Orthorhombic YZnIn from first principles

This crystal was built from YZnGa (P63/mmc) by relaxing it anew from a structure of space group Imm2, then replacing Ga by In.

Structure relaxed by r2SCAN in the program VASP. Also run on that structure: the hybrid HSE06 (VASP). Relaxed separately: PBEsol (VASP) and the machine-learned potential PET-MAD-S 1.6.

Computing times, on virtual CPUs of a shared AMD EPYC server
Method | k-points | One run
r2SCAN (VASP) | 10×10×10 | 3.8 min on 16 CPUs
PBEsol (VASP) | 10×10×10 | 2.8 min on 4 CPUs
HSE06 (VASP) | 8×8×8 | 1.7 h on 16 CPUs
PET-MAD-S 1.6 | n/a | under 1 s on 1 CPU
One run is the wall time to compute the 6-atom cell from scratch, at fixed geometry with those k-points, plus any analysis of its bands, orbitals and charges, which differs between methods. HSE06 (VASP) takes its exact exchange from every second k-point along each axis.

HSE06 tends to make a metal's bands too wide and its moments too large, so a GGA is often nearer to measurement. The density of states is a broadened average over interpolated bands, and can be 20% or more from the value at the Fermi level itself.

Property | Method and value
Formation energy (eV/atom) | r2SCAN gives −0.559, PBEsol gives −0.492, PET-MAD-S 1.6 gives −0.588
Volume per atom (Å³) | r2SCAN gives 22.71, PBEsol gives 21.91, PET-MAD-S 1.6 gives 22.62
Bulk modulus (GPa) | PET-MAD-S 1.6 gives 64
Density of states at E_F (states/eV per atom) | r2SCAN gives 0.48, HSE06 gives 0.39, PBEsol gives 0.53

It has no band gap in r2SCAN, and the states at the Fermi level are mainly Y d. It has none in HSE06 either.

At 0 K, PET-MAD-S 1.6 finds no imaginary vibration in a supercell of 48 atoms.

data_YZnIn
_symmetry_space_group_name_H-M 'Imm2'
_symmetry_Int_Tables_number 44
_cell_length_a 4.619
_cell_length_b 7.277
_cell_length_c 8.107
_cell_angle_alpha 90
_cell_angle_beta 90
_cell_angle_gamma 90
loop_
_atom_site_label
_atom_site_fract_x
_atom_site_fract_y
_atom_site_fract_z
Zn1 0 0.2023 0.6527
In1 0 0.2246 0.3148
Y1 0 0 0.9764
Y2 0.5 0 0.4928